Relaxed structures: HfFe4Al

One point defect at a time was put into HfFe4Al: Hf-on-Al antisite; Fe vacancy; Hf vacancy. The perfect cell has 24 atoms. Its lattice was held, and the atoms relaxed.

HfFe4Al (F-43m), spin-polarized, relaxed in PBEsol:
{"group": "F-43m", "cell": {"a": 6.719}, "sites": [["Al", "4d", 0.25, 0.25, 0.75], ["Fe", "16e", 0.1241, 0.1241, 0.3759], ["Hf", "4a", 0, 0, 0]]}

A neutral Hf-on-Al antisite in HfFe4Al (F-43m), 24-atom cell, spin-polarized, relaxed in PBEsol:
{"group": "P-43m", "cell": {"a": 6.719}, "sites": [["Al", "3d", 0, 0, 0.5], ["Fe", "4e", 0.1261, 0.1261, 0.1261], ["Fe", "12i", 0.1231, 0.3735, 0.3735], ["Hf", "1b", 0.5, 0.5, 0.5], ["Hf", "4e", 0.2454, 0.2454, 0.7546]]}

A neutral Hf-on-Al antisite in HfFe4Al (F-43m), 24-atom cell, spin-polarized, relaxed in r2SCAN (doubtful):
{"group": "P-43m", "cell": {"a": 6.843}, "sites": [["Al", "3d", 0, 0, 0.5], ["Fe", "4e", 0.1255, 0.1255, 0.1255], ["Fe", "12i", 0.1243, 0.3739, 0.3739], ["Hf", "1b", 0.5, 0.5, 0.5], ["Hf", "4e", 0.2457, 0.2457, 0.7543]]}

A neutral Fe vacancy in HfFe4Al (F-43m), 24-atom cell, spin-polarized, relaxed in PBEsol:
{"group": "R3m", "cell": {"a": 9.502, "c": 11.638}, "sites": [["Al", "3a", 0, 0, 0.2509], ["Al", "9b", 0.1681, 0.3363, 0.5821], ["Fe", "9b", 0.0817, 0.1635, 0.792], ["Fe", "9b", 0.1623, 0.0811, 0.4601], ["Fe", "9b", 0.1668, 0.3335, 0.9574], ["Fe", "18c", 0.0833, 0.4149, 0.7916], ["Hf", "3a", 0, 0, 0.0009], ["Hf", "9b", 0.1678, 0.3355, 0.3332]]}

A neutral Fe vacancy in HfFe4Al (F-43m), 24-atom cell, spin-polarized, relaxed in r2SCAN (doubtful):
{"group": "R3m", "cell": {"a": 9.677, "c": 11.852}, "sites": [["Al", "3a", 0, 0, 0.2484], ["Al", "9b", 0.17, 0.3399, 0.582], ["Fe", "9b", 0.0839, 0.1678, 0.7844], ["Fe", "9b", 0.1669, 0.0834, 0.4676], ["Fe", "9b", 0.1674, 0.3348, 0.9585], ["Fe", "18c", 0.0831, 0.416, 0.7914], ["Hf", "3a", 0, 0, 0.997], ["Hf", "9b", 0.0031, 0.5015, 0.0015]]}

A neutral Hf vacancy in HfFe4Al (F-43m), 24-atom cell, spin-polarized, relaxed in PBEsol:
{"group": "P-43m", "cell": {"a": 6.719}, "sites": [["Al", "4e", 0.2316, 0.2316, 0.7684], ["Fe", "4e", 0.3764, 0.3764, 0.3764], ["Fe", "12i", 0.1254, 0.1254, 0.3768], ["Hf", "3c", 0, 0.5, 0.5]]}

A neutral Hf vacancy in HfFe4Al (F-43m), 24-atom cell, spin-polarized, relaxed in r2SCAN (doubtful):
{"group": "P-43m", "cell": {"a": 6.843}, "sites": [["Al", "4e", 0.2435, 0.2435, 0.7565], ["Fe", "4e", 0.3751, 0.3751, 0.3751], ["Fe", "12i", 0.1246, 0.1246, 0.3751], ["Hf", "3c", 0, 0.5, 0.5]]}
